Relaxed structures: Mo2Se3Te

In Mo2Se3Te, one Te atom in 4 was replaced by P, As or Sb. All runs used one cell of 24 atoms, in which the atoms and the lattice relaxed.

P substituting for Te in Mo2Se3Te (P3m1), 1 in 4, relaxed in PBE+D3(BJ) (VASP):
{"group": "P3m1", "cell": {"a": 6.637, "c": 12.766}, "sites": [["Mo", "1a", 0, 0, 0.2538], ["Mo", "1c", "2/3", "1/3", 0.7432], ["Mo", "3d", 0.0006, 0.5003, 0.2522], ["Mo", "3d", 0.1613, 0.3227, 0.7437], ["P", "1a", 0, 0, 0.8631], ["Se", "1a", 0, 0, 0.6091], ["Se", "1c", "2/3", "1/3", 0.1234], ["Se", "1c", "2/3", "1/3", 0.3825], ["Se", "3d", 0.165, 0.3301, 0.1226], ["Se", "3d", 0.1673, 0.3345, 0.383], ["Se", "3d", 0.5004, 0.0007, 0.6157], ["Te", "3d", 0.0019, 0.5009, 0.8911]]}

As substituting for Te in Mo2Se3Te (P3m1), 1 in 4, spin-polarized, relaxed in PBE+D3(BJ) (VASP):
{"group": "P3m1", "cell": {"a": 6.629, "c": 12.868}, "sites": [["As", "1a", 0, 0, 0.8792], ["Mo", "1a", 0, 0, 0.254], ["Mo", "1c", "2/3", "1/3", 0.7403], ["Mo", "3d", 0.0004, 0.5002, 0.2535], ["Mo", "3d", 0.1612, 0.3224, 0.7409], ["Se", "1a", 0, 0, 0.6088], ["Se", "1c", "2/3", "1/3", 0.1248], ["Se", "1c", "2/3", "1/3", 0.3827], ["Se", "3d", 0.0012, 0.5006, 0.6141], ["Se", "3d", 0.1659, 0.3319, 0.1242], ["Se", "3d", 0.1669, 0.3337, 0.3828], ["Te", "3d", 0.0009, 0.5004, 0.8879]]}

Sb substituting for Te in Mo2Se3Te (P3m1), 1 in 4, spin-polarized, relaxed in PBE+D3(BJ) (VASP):
{"group": "P3m1", "cell": {"a": 6.641, "c": 12.955}, "sites": [["Mo", "1a", 0, 0, 0.2545], ["Mo", "1c", "2/3", "1/3", 0.738], ["Mo", "3d", 0.1634, 0.3268, 0.7371], ["Mo", "3d", 0.5001, 0.0001, 0.2549], ["Sb", "1a", 0, 0, 0.8956], ["Se", "1a", 0, 0, 0.6091], ["Se", "1c", "2/3", "1/3", 0.1264], ["Se", "1c", "2/3", "1/3", 0.383], ["Se", "3d", 0.0009, 0.5005, 0.6119], ["Se", "3d", 0.1666, 0.3332, 0.3829], ["Se", "3d", 0.1669, 0.3338, 0.1265], ["Te", "3d", 0.0002, 0.5001, 0.8845]]}
